Relaxed structures: Sc4Al3Ru

In Sc4Al3Ru, every Sc atom was replaced by Ti or Ta. Each began in the structure of Sc4Al3Ru, and the atoms and the lattice relaxed within its symmetry.

Sc4Al3Ru (Im-3m), relaxed in optB86b-vdW (VASP):
{"group": "Im-3m", "cell": {"a": 6.634}, "sites": [["Al", "6b", 0, 0, 0.5], ["Ru", "2a", 0, 0, 0], ["Sc", "8c", 0.25, 0.25, 0.25]]}

Ti4Al3Ru (Im-3m), spin-polarized, unstable to distortion according to a learned potential, relaxed in r2SCAN (our DFT code) (doubtful):
{"group": "Im-3m", "cell": {"a": 6.297}, "sites": [["Al", "6b", 0, 0, 0.5], ["Ru", "2a", 0, 0, 0], ["Ti", "8c", 0.25, 0.25, 0.25]]}

Ta4Al3Ru (Im-3m), unstable to distortion according to a learned potential, relaxed in optB86b-vdW (VASP):
{"group": "Im-3m", "cell": {"a": 6.385}, "sites": [["Al", "6b", 0, 0, 0.5], ["Ru", "2a", 0, 0, 0], ["Ta", "8c", 0.25, 0.25, 0.25]]}

Ta4Al3Ru (Im-3m), unstable to distortion according to a learned potential, relaxed in r2SCAN (our DFT code):
{"group": "Im-3m", "cell": {"a": 6.378}, "sites": [["Al", "6b", 0, 0, 0.5], ["Ru", "2a", 0, 0, 0], ["Ta", "8c", 0.25, 0.25, 0.25]]}

Ta4Al3Ru (Im-3m), unstable to distortion according to a learned potential, relaxed in PBE (CP2K):
{"group": "Im-3m", "cell": {"a": 6.407}, "sites": [["Al", "6b", 0, 0, 0.5], ["Ru", "2a", 0, 0, 0], ["Ta", "8c", 0.25, 0.25, 0.25]]}

Ta4Al3Ru (Im-3m), held on the lattice of Sc4Al3Ru, relaxed in PBEsol (our DFT code):
{"group": "Im-3m", "cell": {"a": 6.603}, "sites": [["Al", "6b", 0, 0, 0.5], ["Ru", "2a", 0, 0, 0], ["Ta", "8c", 0.25, 0.25, 0.25]]}

Ta4Al3Ru (Im-3m), held on the lattice of Sc4Al3Ru, relaxed in r2SCAN (our DFT code):
{"group": "Im-3m", "cell": {"a": 6.656}, "sites": [["Al", "6b", 0, 0, 0.5], ["Ru", "2a", 0, 0, 0], ["Ta", "8c", 0.25, 0.25, 0.25]]}
